Relaxed structures: TiSi2

Films of TiSi2 with (001) faces were cut to different thicknesses. Each has the bulk's composition, and bare surfaces. The in-plane lattice was held at the bulk's, and all atoms relaxed.

The (001) surface of TiSi2 (Cmcm), 10.7 Å film, relaxed in PBEsol (GPAW):
18
Lattice="6.9131 0 0 -0.8973 3.4059 0 0 0 21.8911" pbc="T T F"
Si 0.178 1.868 6.388
Si 3.214 0.847 6.492
Ti 4.71 3.062 6.572
Si 2.774 2.552 8.204
Ti 1.289 0.34 8.259
Si 5.702 1.502 8.272
Si 3.214 0.847 10.049
Si 0.329 1.908 10.051
Ti 4.697 3.058 10.062
Ti 1.319 0.348 11.83
Si 5.686 1.498 11.84
Si 2.802 2.559 11.842
Si 0.313 1.904 13.619
Ti 4.727 3.066 13.632
Si 3.242 0.854 13.687
Ti 1.306 0.344 15.319
Si 2.802 2.559 15.399
Si 5.838 1.538 15.503
